Relaxed structures: Ti4CoAl3

Biaxial strain was applied to Ti4CoAl3 in the (001) plane. Positive strain is tensile. Indices refer to the conventional cell of the ordered crystal (Cm). The atoms and the rest of the lattice relaxed, so that the only stress is the imposed one.

Ti4CoAl3 (Cm), relaxed in HSE06:
{"group": "Cm", "cell": {"a": 10.625, "b": 2.993, "c": 9.15, "beta": 122.7}, "sites": [["Al", "2a", 0.3563, 0.5, 0.3069], ["Al", "2a", 0.3681, 0, 0.5521], ["Al", "2a", 0.4015, 0, 0.06], ["Co", "2a", 0.1315, 0, 0.1989], ["Ti", "2a", 0.1183, 0.5, 0.4239], ["Ti", "2a", 0.123, 0, 0.6941], ["Ti", "2a", 0.1287, 0.5, 0.9659], ["Ti", "2a", 0.3727, 0.5, 0.7981]]}

Ti4CoAl3 (Cm), -1% biaxial strain in the (001) plane, relaxed in r2SCAN:
{"group": "Cm", "cell": {"a": 10.426, "b": 2.992, "c": 9.081, "beta": 120.75}, "sites": [["Al", "2a", 0.0993, 0.5, 0.9356], ["Al", "2a", 0.1315, 0.5, 0.4498], ["Al", "2a", 0.1439, 0, 0.6959], ["Co", "2a", 0.3687, 0.5, 0.8004], ["Ti", "2a", 0.1257, 0, 0.1992], ["Ti", "2a", 0.3708, 0, 0.0339], ["Ti", "2a", 0.3775, 0.5, 0.3072], ["Ti", "2a", 0.3826, 0, 0.578]]}

Ti4CoAl3 (Cm), -1% biaxial strain in the (001) plane, relaxed in PBEsol:
{"group": "Cm", "cell": {"a": 10.451, "b": 2.97, "c": 9.08, "beta": 121.95}, "sites": [["Al", "2a", 0.3553, 0.5, 0.304], ["Al", "2a", 0.3712, 0, 0.5527], ["Al", "2a", 0.3985, 0, 0.0613], ["Co", "2a", 0.1298, 0, 0.2009], ["Ti", "2a", 0.1183, 0.5, 0.4225], ["Ti", "2a", 0.1266, 0, 0.6963], ["Ti", "2a", 0.1269, 0.5, 0.9631], ["Ti", "2a", 0.3735, 0.5, 0.7992]]}

Ti4CoAl3 (Cm), -1% biaxial strain in the (001) plane, relaxed in HSE06:
{"group": "Cm", "cell": {"a": 10.519, "b": 2.964, "c": 9.133, "beta": 121.48}, "sites": [["Al", "2a", 0.3558, 0.5, 0.3044], ["Al", "2a", 0.3661, 0, 0.5493], ["Al", "2a", 0.4042, 0, 0.0632], ["Co", "2a", 0.1327, 0, 0.1991], ["Ti", "2a", 0.1171, 0.5, 0.4248], ["Ti", "2a", 0.1204, 0, 0.6926], ["Ti", "2a", 0.13, 0.5, 0.9675], ["Ti", "2a", 0.3737, 0.5, 0.7993]]}

Ti4CoAl3 (Cm), -0.5% biaxial strain in the (001) plane, relaxed in r2SCAN:
{"group": "Cm", "cell": {"a": 10.478, "b": 3.008, "c": 9.082, "beta": 121.35}, "sites": [["Al", "2a", 0.1005, 0.5, 0.9368], ["Al", "2a", 0.1305, 0.5, 0.4486], ["Al", "2a", 0.1435, 0, 0.6948], ["Co", "2a", 0.3691, 0.5, 0.8008], ["Ti", "2a", 0.1265, 0, 0.1998], ["Ti", "2a", 0.3718, 0, 0.0345], ["Ti", "2a", 0.3765, 0.5, 0.3064], ["Ti", "2a", 0.3818, 0, 0.5783]]}

Ti4CoAl3 (Cm), -0.5% biaxial strain in the (001) plane, relaxed in PBEsol:
{"group": "Cm", "cell": {"a": 10.504, "b": 2.985, "c": 9.078, "beta": 122.46}, "sites": [["Al", "2a", 0.3559, 0.5, 0.3053], ["Al", "2a", 0.3719, 0, 0.554], ["Al", "2a", 0.3978, 0, 0.0609], ["Co", "2a", 0.1297, 0, 0.2002], ["Ti", "2a", 0.1189, 0.5, 0.422], ["Ti", "2a", 0.1261, 0.5, 0.9623], ["Ti", "2a", 0.127, 0, 0.6964], ["Ti", "2a", 0.3727, 0.5, 0.7989]]}

Ti4CoAl3 (Cm), -0.5% biaxial strain in the (001) plane, relaxed in HSE06:
{"group": "Cm", "cell": {"a": 10.572, "b": 2.979, "c": 9.143, "beta": 122.16}, "sites": [["Al", "2a", 0.356, 0.5, 0.3057], ["Al", "2a", 0.3672, 0, 0.5507], ["Al", "2a", 0.4026, 0, 0.0612], ["Co", "2a", 0.1319, 0, 0.1992], ["Ti", "2a", 0.1177, 0.5, 0.4243], ["Ti", "2a", 0.122, 0, 0.6936], ["Ti", "2a", 0.1293, 0.5, 0.9667], ["Ti", "2a", 0.3733, 0.5, 0.7985]]}

Ti4CoAl3 (Cm), +0.5% biaxial strain in the (001) plane, relaxed in r2SCAN:
{"group": "Cm", "cell": {"a": 10.583, "b": 3.038, "c": 9.083, "beta": 122.36}, "sites": [["Al", "2a", 0.3575, 0.5, 0.3073], ["Al", "2a", 0.371, 0, 0.5536], ["Al", "2a", 0.3977, 0, 0.0617], ["Co", "2a", 0.1306, 0, 0.1984], ["Ti", "2a", 0.1194, 0.5, 0.4211], ["Ti", "2a", 0.1248, 0, 0.6943], ["Ti", "2a", 0.1267, 0.5, 0.9642], ["Ti", "2a", 0.3722, 0.5, 0.7993]]}

Ti4CoAl3 (Cm), +0.5% biaxial strain in the (001) plane, relaxed in PBEsol:
{"group": "Cm", "cell": {"a": 10.61, "b": 3.015, "c": 9.078, "beta": 123.37}, "sites": [["Al", "2a", 0.3569, 0.5, 0.3074], ["Al", "2a", 0.3731, 0, 0.5563], ["Al", "2a", 0.3965, 0, 0.06], ["Co", "2a", 0.1296, 0, 0.1991], ["Ti", "2a", 0.12, 0.5, 0.4212], ["Ti", "2a", 0.1249, 0.5, 0.9609], ["Ti", "2a", 0.1276, 0, 0.6965], ["Ti", "2a", 0.3714, 0.5, 0.7984]]}

Ti4CoAl3 (Cm), +0.5% biaxial strain in the (001) plane, relaxed in HSE06:
{"group": "Cm", "cell": {"a": 10.678, "b": 3.009, "c": 9.151, "beta": 123.17}, "sites": [["Al", "2a", 0.3567, 0.5, 0.3083], ["Al", "2a", 0.3689, 0, 0.5537], ["Al", "2a", 0.4008, 0, 0.0594], ["Co", "2a", 0.1314, 0, 0.1984], ["Ti", "2a", 0.1188, 0.5, 0.4234], ["Ti", "2a", 0.1235, 0, 0.694], ["Ti", "2a", 0.1279, 0.5, 0.965], ["Ti", "2a", 0.372, 0.5, 0.7979]]}

Ti4CoAl3 (Cm), +1% biaxial strain in the (001) plane, relaxed in r2SCAN:
{"group": "Cm", "cell": {"a": 10.635, "b": 3.053, "c": 9.083, "beta": 122.79}, "sites": [["Al", "2a", 0.103, 0.5, 0.9388], ["Al", "2a", 0.1283, 0.5, 0.4452], ["Al", "2a", 0.142, 0, 0.6917], ["Co", "2a", 0.3695, 0.5, 0.8021], ["Ti", "2a", 0.1283, 0, 0.2008], ["Ti", "2a", 0.374, 0, 0.0365], ["Ti", "2a", 0.3747, 0.5, 0.3057], ["Ti", "2a", 0.38, 0, 0.5793]]}

Ti4CoAl3 (Cm), +1% biaxial strain in the (001) plane, relaxed in PBEsol:
{"group": "Cm", "cell": {"a": 10.663, "b": 3.03, "c": 9.076, "beta": 123.75}, "sites": [["Al", "2a", 0.3574, 0.5, 0.3084], ["Al", "2a", 0.3736, 0, 0.5574], ["Al", "2a", 0.396, 0, 0.0597], ["Co", "2a", 0.1296, 0, 0.1986], ["Ti", "2a", 0.1205, 0.5, 0.4208], ["Ti", "2a", 0.1243, 0.5, 0.9603], ["Ti", "2a", 0.1278, 0, 0.6964], ["Ti", "2a", 0.3709, 0.5, 0.7984]]}

Ti4CoAl3 (Cm), +1% biaxial strain in the (001) plane, relaxed in HSE06:
{"group": "Cm", "cell": {"a": 10.731, "b": 3.024, "c": 9.156, "beta": 123.62}, "sites": [["Al", "2a", 0.3571, 0.5, 0.3091], ["Al", "2a", 0.3695, 0, 0.5546], ["Al", "2a", 0.4001, 0, 0.0588], ["Co", "2a", 0.1313, 0, 0.1982], ["Ti", "2a", 0.1194, 0.5, 0.4231], ["Ti", "2a", 0.1239, 0, 0.6944], ["Ti", "2a", 0.1273, 0.5, 0.9644], ["Ti", "2a", 0.3713, 0.5, 0.7974]]}

Ti4CoAl3 (Cm), +1% biaxial strain in the (001) plane, other dimensions held, relaxed in r2SCAN:
{"group": "Cm", "cell": {"a": 10.636, "b": 3.053, "c": 9.109, "beta": 122.15}, "sites": [["Al", "2a", 0.1016, 0.5, 0.9378], ["Al", "2a", 0.1293, 0.5, 0.4463], ["Al", "2a", 0.1424, 0, 0.6927], ["Co", "2a", 0.369, 0.5, 0.8017], ["Ti", "2a", 0.128, 0, 0.2004], ["Ti", "2a", 0.3734, 0, 0.0354], ["Ti", "2a", 0.3758, 0.5, 0.3065], ["Ti", "2a", 0.3805, 0, 0.5792]]}

Ti4CoAl3 (Cm), +1% biaxial strain in the (001) plane, other dimensions held, relaxed in PBEsol:
{"group": "Cm", "cell": {"a": 10.663, "b": 3.03, "c": 9.105, "beta": 123.2}, "sites": [["Al", "2a", 0.357, 0.5, 0.3075], ["Al", "2a", 0.373, 0, 0.5566], ["Al", "2a", 0.3968, 0, 0.0601], ["Co", "2a", 0.1298, 0, 0.1988], ["Ti", "2a", 0.1202, 0.5, 0.4208], ["Ti", "2a", 0.1247, 0.5, 0.9615], ["Ti", "2a", 0.1274, 0, 0.696], ["Ti", "2a", 0.3711, 0.5, 0.7986]]}

Ti4CoAl3 (Cm), +1% biaxial strain in the (001) plane, other dimensions held, relaxed in HSE06:
{"group": "Cm", "cell": {"a": 10.731, "b": 3.024, "c": 9.174, "beta": 122.95}, "sites": [["Al", "2a", 0.3568, 0.5, 0.3078], ["Al", "2a", 0.3685, 0, 0.5536], ["Al", "2a", 0.4016, 0, 0.0603], ["Co", "2a", 0.1319, 0, 0.198], ["Ti", "2a", 0.1191, 0.5, 0.4236], ["Ti", "2a", 0.1228, 0, 0.6932], ["Ti", "2a", 0.1276, 0.5, 0.9653], ["Ti", "2a", 0.3717, 0.5, 0.7981]]}
